Relaxed structures: Cd5ZnSe5Te

In Cd5ZnSe5Te, one Se atom in 10 (site 2 of 5) was replaced by S, Cl or As. All runs used one cell of 24 atoms, in which the atoms and the lattice relaxed.

Cd5ZnSe5Te (P1), relaxed in r2SCAN (VASP):
24
Lattice="-0.0155 -4.3381 7.0817 0.0147 -4.3397 -7.0827 11.2593 2.1705 -0.0237" pbc="T T T"
Se 2.499 -4.341 -6.235
Cd 2.464 -4.34 -3.574
Cd 9.945 -4.339 -3.609
Zn 6.387 -2.163 -3.575
Se 1.194 -6.51 -2.703
Te 5.151 -4.334 -2.692
Se 1.195 -2.171 -2.703
Se 8.684 -2.169 -2.718
Cd 1.239 -6.509 -0.044
Cd 8.714 -6.509 -0.047
Cd 1.24 -2.17 -0.044
Cd 8.715 -2.17 -0.046
Cd 5.044 -4.339 0.136
Cd 5.045 -0.001 0.136
Se 2.484 -4.34 0.848
Se 9.989 -4.339 0.811
Se 9.989 -0.001 0.812
Se 6.289 -6.509 1.046
Se 6.289 -2.17 1.046
Cd 2.449 -4.34 3.508
Cd 9.93 -4.338 3.473
Zn 6.371 -2.163 3.507
Te 5.135 -4.333 4.391
Se 8.669 -2.169 4.364

Cd5ZnSe5Te (P1), relaxed in PBEsol (VASP):
24
Lattice="-0.0128 -4.3046 7.029 0.0118 -4.3045 -7.0289 11.1688 2.1536 -0.0196" pbc="T T T"
Se 2.477 -4.305 -6.184
Cd 9.866 -4.303 -3.574
Cd 2.442 -4.304 -3.544
Zn 6.332 -2.15 -3.549
Se 1.186 -6.456 -2.678
Te 5.104 -4.303 -2.671
Se 1.186 -2.152 -2.678
Se 8.615 -2.151 -2.691
Cd 1.23 -6.457 -0.04
Cd 8.646 -6.456 -0.042
Cd 1.23 -2.152 -0.04
Cd 8.646 -2.151 -0.042
Cd 5.002 -4.306 0.13
Cd 5.002 -0.001 0.129
Se 2.464 -4.305 0.845
Se 9.909 -4.304 0.814
Se 9.91 0.001 0.813
Se 6.236 -6.458 1.033
Se 6.237 -2.153 1.033
Cd 2.43 -4.304 3.485
Cd 9.854 -4.303 3.455
Zn 6.319 -2.151 3.48
Se 8.603 -2.151 4.338
Te 5.092 -4.303 4.358

S substituting for Se (site 2 of 5) in Cd5ZnSe5Te (P1), 1 in 10, relaxed in r2SCAN (VASP):
24
Lattice="-0.019 -4.3265 7.0567 0.0189 -4.3268 -7.0568 11.2083 2.1635 -0.0302" pbc="T T T"
Se 2.492 -4.324 -6.209
Cd 2.473 -4.318 -3.55
Cd 9.861 -4.271 -3.591
Zn 6.456 -2.162 -3.522
Se 1.174 -6.478 -2.699
Te 5.159 -4.316 -2.674
Se 1.16 -2.176 -2.689
S 8.653 -2.163 -2.722
Cd 8.673 -6.492 -0.076
Cd 8.67 -2.162 -0.136
Cd 1.223 -6.49 -0.042
Cd 1.227 -2.164 -0.032
Cd 5.028 -4.339 0.15
Cd 5.029 0.013 0.137
Se 9.922 -4.32 0.795
Se 9.924 -0.007 0.801
Se 2.471 -4.33 0.852
Se 6.273 -2.161 1.021
Se 6.281 -6.492 1.072
Cd 9.836 -4.383 3.459
Cd 2.421 -4.336 3.51
Zn 6.341 -2.161 3.483
Se 8.637 -2.164 4.324
Te 5.124 -4.335 4.372

S substituting for Se (site 2 of 5) in Cd5ZnSe5Te (P1), 1 in 10, relaxed in PBEsol (VASP):
24
Lattice="-0.0159 -4.2917 7.0032 0.0152 -4.2917 -7.0032 11.1202 2.1468 -0.0247" pbc="T T T"
Se 2.471 -4.289 -6.158
Cd 9.783 -4.234 -3.556
Cd 2.453 -4.281 -3.52
Zn 6.401 -2.142 -3.488
Se 1.164 -6.424 -2.675
Te 5.114 -4.283 -2.655
Se 1.15 -2.157 -2.665
S 8.587 -2.144 -2.694
Cd 8.604 -6.439 -0.068
Cd 8.606 -2.144 -0.132
Cd 1.213 -6.439 -0.039
Cd 1.218 -2.145 -0.029
Cd 4.986 -4.306 0.142
Cd 4.989 0.014 0.132
Se 2.452 -4.295 0.848
Se 9.844 -4.285 0.798
Se 9.846 -0.007 0.803
Se 6.223 -2.145 1.005
Se 6.229 -6.439 1.065
Cd 9.761 -4.348 3.442
Cd 2.401 -4.299 3.484
Zn 6.294 -2.147 3.451
Te 5.078 -4.298 4.339
Se 8.574 -2.145 4.298

Cl substituting for Se (site 2 of 5) in Cd5ZnSe5Te (P1), 1 in 10, relaxed in r2SCAN (VASP):
24
Lattice="-0.0124 -4.3654 7.1131 0.0132 -4.3662 -7.1136 11.3301 2.1818 -0.0203" pbc="T T T"
Se 2.51 -4.359 -6.263
Cd 10.089 -4.46 -3.663
Cd 2.509 -4.36 -3.599
Zn 6.294 -2.184 -3.612
Se 1.23 -6.527 -2.705
Te 5.216 -4.388 -2.687
Se 1.22 -2.201 -2.702
Cl 8.66 -2.187 -2.745
Cd 8.744 -6.549 -0.063
Cd 1.266 -6.538 -0.036
Cd 1.273 -2.185 -0.032
Cd 8.783 -2.182 0.107
Cd 5.039 -4.384 0.16
Cd 5.055 0.017 0.156
Se 10.052 -4.391 0.788
Se 10.055 0.025 0.788
Se 2.488 -4.365 0.885
Se 6.297 -2.186 1.011
Se 6.328 -6.547 1.062
Cd 10.066 -4.289 3.452
Zn 6.419 -2.187 3.465
Cd 2.476 -4.367 3.562
Te 5.204 -4.348 4.425
Se 8.707 -2.188 4.367

Cl substituting for Se (site 2 of 5) in Cd5ZnSe5Te (P1), 1 in 10, relaxed in PBEsol (VASP):
24
Lattice="-0.0105 -4.3335 7.0521 0.0128 -4.3337 -7.0522 11.2311 2.1637 -0.0185" pbc="T T T"
Se 2.483 -4.327 -6.212
Cd 10 -4.426 -3.625
Cd 2.492 -4.325 -3.57
Zn 6.265 -2.17 -3.573
Se 1.226 -6.476 -2.685
Te 5.169 -4.354 -2.663
Se 1.211 -2.187 -2.679
Cl 8.598 -2.173 -2.715
Cd 8.666 -6.504 -0.059
Cd 1.257 -6.489 -0.039
Cd 1.263 -2.171 -0.032
Cd 8.705 -2.168 0.118
Cd 5.008 0.018 0.147
Cd 4.992 -4.354 0.154
Se 9.966 -4.363 0.783
Se 9.968 0.025 0.783
Se 2.463 -4.334 0.88
Se 6.269 -6.499 1.047
Se 6.233 -2.17 0.996
Cd 9.978 -4.26 3.426
Zn 6.356 -2.17 3.44
Cd 2.454 -4.337 3.535
Se 8.632 -2.174 4.335
Te 5.156 -4.319 4.385

As substituting for Se (site 2 of 5) in Cd5ZnSe5Te (P1), 1 in 10, relaxed in r2SCAN (VASP):
24
Lattice="-0.014 -4.279 7.1272 0.0119 -4.2799 -7.1279 11.3095 2.1423 -0.0205" pbc="T T T"
Se 2.53 -4.281 -6.26
Cd 2.452 -4.281 -3.598
Cd 9.966 -4.194 -3.622
Zn 6.46 -2.144 -3.643
Se 1.179 -6.428 -2.707
Te 5.142 -4.271 -2.708
Se 1.187 -2.126 -2.711
As 8.651 -2.137 -2.698
Cd 8.749 -2.138 -0.111
Cd 1.237 -6.424 -0.045
Cd 8.779 -6.416 -0.04
Cd 1.232 -2.133 -0.049
Cd 5.075 -4.257 0.13
Cd 5.072 -0.021 0.132
Se 2.516 -4.276 0.849
Se 10.058 -4.265 0.847
Se 10.057 -0.01 0.846
Se 6.327 -6.419 1.023
Se 6.348 -2.139 1.092
Cd 9.96 -4.363 3.507
Cd 2.456 -4.272 3.503
Zn 6.415 -2.137 3.547
Te 5.136 -4.289 4.421
Se 8.709 -2.138 4.402

As substituting for Se (site 2 of 5) in Cd5ZnSe5Te (P1), 1 in 10, relaxed in PBEsol (VASP):
24
Lattice="-0.0126 -4.2423 7.0747 0.0096 -4.2429 -7.0752 11.2224 2.1252 -0.0176" pbc="T T T"
Se 2.509 -4.245 -6.211
Cd 2.433 -4.246 -3.57
Cd 9.891 -4.153 -3.591
Zn 6.403 -2.123 -3.625
Se 1.167 -6.373 -2.685
Te 5.097 -4.228 -2.688
Se 1.179 -2.107 -2.69
As 8.581 -2.115 -2.669
Cd 1.223 -2.114 -0.05
Cd 8.678 -2.119 -0.099
Cd 1.226 -6.369 -0.046
Cd 8.712 -6.36 -0.039
Cd 5.035 -4.215 0.122
Cd 5.03 -0.025 0.126
Se 2.498 -4.24 0.843
Se 9.981 -4.227 0.846
Se 9.98 -0.011 0.846
Se 6.277 -6.364 1.004
Se 6.298 -2.12 1.089
Cd 9.888 -4.325 3.486
Cd 2.44 -4.234 3.476
Zn 6.365 -2.119 3.535
Te 5.092 -4.255 4.39
Se 8.651 -2.118 4.374
